Relaxed structures: In4Al4As5Sb3

In In4Al4As5Sb3, one As atom in 10 (site 3 of 5) was replaced by P or S. All runs used one cell of 32 atoms, in which the atoms and the lattice relaxed.

In4Al4As5Sb3 (started in Cm), relaxed in HISS+SOC:
32
Lattice="0.653 -4.2542 -7.3578 -0.6519 -4.2557 7.3587 -14 2.1291 0.0022" pbc="T T T"
Sb 0.63 -4.254 -7.276
As -6.627 -4.254 -5.479
Al -12.741 -2.126 -4.715
As -10.284 -2.126 -4.489
Al -2.127 -2.127 -3.83
In -5.668 -4.254 -3.068
As -3.032 -4.254 -2.792
Al -9.559 -2.126 -2.112
Sb -6.929 -2.126 -1.907
In -12.907 -4.254 -1.233
In -12.908 0.001 -1.233
As -10.307 -4.254 -0.99
As -10.308 0.001 -0.99
Al -2.62 -4.255 -0.34
Al -2.621 0 -0.34
Sb -0.022 -4.255 0.082
In -6.307 -6.382 0.757
In -6.307 -2.127 0.757
Sb -3.532 -6.382 0.949
Sb -3.533 -2.127 0.949
In -9.9 -4.254 1.666
In -9.901 0.001 1.665
As -7.279 -4.254 1.879
Al -13.394 -2.127 2.643
As -10.936 -2.127 2.869
Al -2.78 -2.127 3.528
As -14.306 -4.254 3.614
As -14.307 0.001 3.614
In -6.32 -4.254 4.29
As -3.684 -4.255 4.566
Al -10.211 -2.127 5.246
Sb -7.581 -2.127 5.451

P substituting for As (site 3 of 5) in In4Al4As5Sb3 (Cm), 1 in 10, relaxed in r2SCAN:
32
Lattice="0.6553 -4.2734 -7.3896 -0.6552 -4.2734 7.3896 -14.0384 2.1368 0.0044" pbc="T T T"
Sb 0.607 -4.274 -7.303
Al -12.777 -2.132 -4.734
As -10.313 -2.127 -4.504
Al -2.13 -2.134 -3.846
In -5.672 -4.273 -3.086
As -3.019 -4.274 -2.804
Al -9.589 -2.139 -2.122
Sb -6.952 -2.138 -1.916
In -12.936 -4.278 -1.229
In -12.942 0.005 -1.238
As -10.316 -4.275 -0.989
As -10.325 0.002 -0.998
Al -2.626 -4.274 -0.341
Al -2.66 0 -0.349
Sb -0.022 -4.272 0.09
In -6.351 -6.367 0.781
In -6.35 -2.18 0.78
Sb -3.554 -6.404 0.956
Sb -3.552 -2.143 0.957
In -9.871 -4.274 1.682
In -9.934 0 1.68
P -7.3 -4.273 1.888
As -7.3 0 1.881
Al -13.424 -2.141 2.659
As -10.962 -2.147 2.889
Al -2.777 -2.139 3.544
As -14.349 -4.272 3.623
As -14.335 -0.001 3.627
In -6.359 -4.273 4.26
As -3.701 -4.272 4.574
Al -10.239 -2.134 5.269
Sb -7.605 -2.136 5.475

P substituting for As (site 3 of 5) in In4Al4As5Sb3 (Cm), 1 in 10, relaxed in PBEsol (doubtful: it relaxed to a cell whose proportions differ from the given one's by over 8%):
32
Lattice="0.651 -4.2631 -7.3632 -0.6509 -4.2629 7.3631 -13.9772 2.1316 0.0016" pbc="T T T"
Sb 0.597 -4.264 -7.282
Al -12.727 -2.127 -4.723
As -10.267 -2.12 -4.493
Al -2.124 -2.129 -3.833
In -5.645 -4.263 -3.077
As -3.008 -4.264 -2.8
Al -9.55 -2.134 -2.114
Sb -6.919 -2.133 -1.913
In -12.875 -4.268 -1.223
In -12.88 0.006 -1.234
As -10.264 -4.264 -0.977
As -10.272 0.002 -0.986
Al -2.66 0 -0.352
Al -2.621 -4.263 -0.343
Sb -0.022 -4.261 0.085
In -6.326 -6.349 0.776
In -6.326 -2.177 0.775
Sb -3.542 -6.388 0.954
Sb -3.54 -2.138 0.955
In -9.824 -4.263 1.68
In -9.889 0 1.679
P -7.266 -4.263 1.879
As -7.265 0 1.872
Al -13.368 -2.136 2.645
As -10.91 -2.143 2.874
Al -2.765 -2.134 3.53
As -14.282 -4.261 3.61
As -14.267 -0.001 3.614
In -6.331 -4.263 4.241
As -3.688 -4.262 4.55
Al -10.194 -2.129 5.251
Sb -7.566 -2.13 5.451

P substituting for As (site 3 of 5) in In4Al4As5Sb3 (Cm), 1 in 10, relaxed in HISS+SOC:
32
Lattice="0.652 -4.2455 -7.3426 -0.651 -4.247 7.3435 -13.9666 2.1248 0.0034" pbc="T T T"
Sb 0.605 -4.246 -7.262
As -6.607 -4.245 -5.475
Al -12.705 -2.117 -4.709
As -10.246 -2.112 -4.485
Al -2.124 -2.12 -3.822
In -5.651 -4.245 -3.067
As -3.019 -4.246 -2.788
Al -9.535 -2.125 -2.107
Sb -6.91 -2.125 -1.897
In -12.872 -4.249 -1.22
In -12.879 0.006 -1.23
As -10.272 -4.247 -0.977
As -10.281 0.003 -0.987
Al -2.613 -4.246 -0.338
Al -2.647 0 -0.346
Sb -0.02 -4.245 0.084
In -6.314 -6.325 0.78
In -6.315 -2.166 0.779
Sb -3.539 -6.363 0.951
Sb -3.538 -2.129 0.951
In -9.812 -4.246 1.668
In -9.876 0.001 1.665
P -7.258 -4.246 1.876
Al -13.348 -2.127 2.638
As -10.891 -2.133 2.861
Al -2.766 -2.126 3.521
As -14.272 -4.244 3.605
As -14.259 -0.001 3.609
In -6.338 -4.246 4.235
As -3.698 -4.245 4.544
Al -10.182 -2.12 5.237
Sb -7.559 -2.12 5.447

S substituting for As (site 3 of 5) in In4Al4As5Sb3 (Cm), 1 in 10, relaxed in r2SCAN:
32
Lattice="0.6395 -4.298 -7.4205 -0.6311 -4.2766 7.4088 -14.0688 2.1574 -0.0333" pbc="T T T"
Sb 0.596 -4.305 -7.325
As -6.706 -4.289 -5.498
Al -12.809 -2.128 -4.789
As -10.338 -2.133 -4.552
Al -2.129 -2.147 -3.855
In -5.635 -4.283 -3.102
As -2.994 -4.293 -2.812
Al -9.638 -2.13 -2.179
Sb -6.99 -2.163 -1.96
In -12.972 -4.284 -1.292
In -12.979 0.015 -1.291
As -10.338 -4.287 -1.08
As -10.356 0.005 -1.051
Al -2.606 -4.289 -0.346
Al -2.658 0 -0.338
Sb -14.071 -2.135 0.061
In -6.336 -6.45 0.736
In -6.342 -2.101 0.74
Sb -3.54 -6.417 0.96
Sb -3.545 -2.162 0.965
In -9.999 -4.261 1.59
In -9.991 0.021 1.628
S -7.313 -4.279 1.874
Al -13.435 -2.129 2.631
As -10.967 -2.125 2.872
As -14.357 -4.266 3.583
Al -2.757 -2.136 3.558
As -14.35 0.018 3.588
In -6.319 -4.267 4.325
As -3.659 -4.279 4.59
Al -10.268 -2.136 5.24
Sb -7.623 -2.106 5.458

S substituting for As (site 3 of 5) in In4Al4As5Sb3 (Cm), 1 in 10, relaxed in PBEsol (doubtful: it relaxed to a cell whose proportions differ from the given one's by over 8%):
32
Lattice="0.6349 -4.2899 -7.3869 -0.628 -4.2725 7.3774 -13.9949 2.1519 -0.0347" pbc="T T T"
Sb 0.579 -4.297 -7.298
As -6.672 -4.282 -5.468
Al -12.752 -2.126 -4.772
As -10.282 -2.131 -4.538
Al -2.124 -2.14 -3.839
In -5.592 -4.277 -3.088
As -2.969 -4.286 -2.808
Al -9.595 -2.127 -2.163
Sb -6.954 -2.169 -1.955
In -12.903 -4.281 -1.278
In -12.911 0.015 -1.286
As -10.276 -4.282 -1.06
As -10.295 0.005 -1.034
Al -2.599 -4.282 -0.348
Al -2.666 0.001 -0.347
Sb -13.998 -2.132 0.056
In -6.308 -6.441 0.736
In -6.312 -2.101 0.739
Sb -3.525 -6.405 0.956
Sb -3.527 -2.159 0.96
In -9.934 -4.262 1.595
In -9.937 0.017 1.629
S -7.274 -4.275 1.865
Al -13.367 -2.131 2.617
As -10.901 -2.129 2.853
Al -2.742 -2.137 3.541
As -14.279 -4.262 3.566
As -14.263 0.012 3.575
In -6.297 -4.267 4.309
As -3.651 -4.274 4.556
Al -10.215 -2.136 5.224
Sb -7.579 -2.098 5.43
